Relaxed structures: Ti5C2N3

One point defect at a time was put into Ti5C2N3: Ti vacancy (site 2 of 3); O interstitial. The perfect cell has 40 atoms. Its lattice was held, and the atoms relaxed.

Ti5C2N3 (R-3m), relaxed in PBEsol (Quantum ESPRESSO):
{"group": "R-3m", "cell": {"a": 2.997, "c": 36.745}, "sites": [["C", "6c", 0, 0, 0.4002], ["N", "3a", 0, 0, 0], ["N", "6c", 0, 0, 0.1991], ["Ti", "3b", 0, 0, 0.5], ["Ti", "6c", 0, 0, 0.1001], ["Ti", "6c", 0, 0, 0.2995]]}

A neutral Ti vacancy (site 2 of 3) in Ti5C2N3 (R-3m), 40-atom cell, relaxed in PBEsol (Quantum ESPRESSO):
{"group": "R-3m", "cell": {"a": 5.995, "c": 36.745}, "sites": [["C", "6c", 0, 0, 0.0993], ["C", "18h", 0.0019, 0.5009, 0.9004], ["N", "3b", 0, 0, 0.5], ["N", "6c", 0, 0, 0.3012], ["N", "9d", 0, 0.5, 0.5], ["N", "18h", 0.0123, 0.5061, 0.2999], ["Ti", "6c", 0, 0, 0.2005], ["Ti", "6c", 0, 0, 0.4005], ["Ti", "9e", 0, 0.5, 0], ["Ti", "18h", 0.0008, 0.5004, 0.7994], ["Ti", "18h", 0.0055, 0.5028, 0.6017]]}

A neutral O interstitial in Ti5C2N3 (R-3m), 40-atom cell, relaxed in PBEsol (Quantum ESPRESSO):
41
Lattice="-2.9973 -5.1915 0 -2.9973 5.1915 0 2.9973 1.7305 -12.2482" pbc="T T T"
Ti -0.029 -0.017 -11.216
Ti 1.552 2.655 -11.069
Ti 0.078 5.209 -11.069
Ti -1.476 2.609 -11.012
C 1.682 0.971 -9.861
C 0.003 -1.803 -9.831
C -1.56 0.904 -9.831
C 0.036 3.482 -9.795
O 0.582 0.336 -9.452
Ti -1.504 -0.868 -8.551
Ti -2.923 1.774 -8.563
Ti -0.019 1.854 -8.476
Ti -1.401 4.248 -8.476
N -1.474 -2.57 -7.306
N -2.963 0.009 -7.306
N -1.464 2.616 -7.279
N 0.001 0.001 -7.216
Ti -2.982 -1.721 -6.072
Ti -4.486 0.871 -6.133
Ti -1.493 0.864 -6.093
Ti -2.995 3.466 -6.093
N -1.482 -0.855 -4.913
N -2.985 1.738 -4.917
N 0.019 1.74 -4.915
N -1.482 4.338 -4.915
Ti -1.477 -2.589 -3.679
Ti -2.981 0.015 -3.679
Ti 0.022 0.013 -3.686
Ti -1.482 2.606 -3.667
C -2.979 -1.72 -2.478
C -4.478 0.876 -2.481
C -1.481 0.874 -2.477
C -2.981 3.472 -2.477
Ti -2.975 -3.466 -1.284
Ti -1.479 -0.854 -1.278
Ti -4.489 -0.843 -1.284
Ti -2.992 1.734 -1.257
N -4.472 -2.582 -0.062
N -5.97 0.014 -0.038
N -2.978 0.009 -0.038
N -4.479 2.608 -0.038
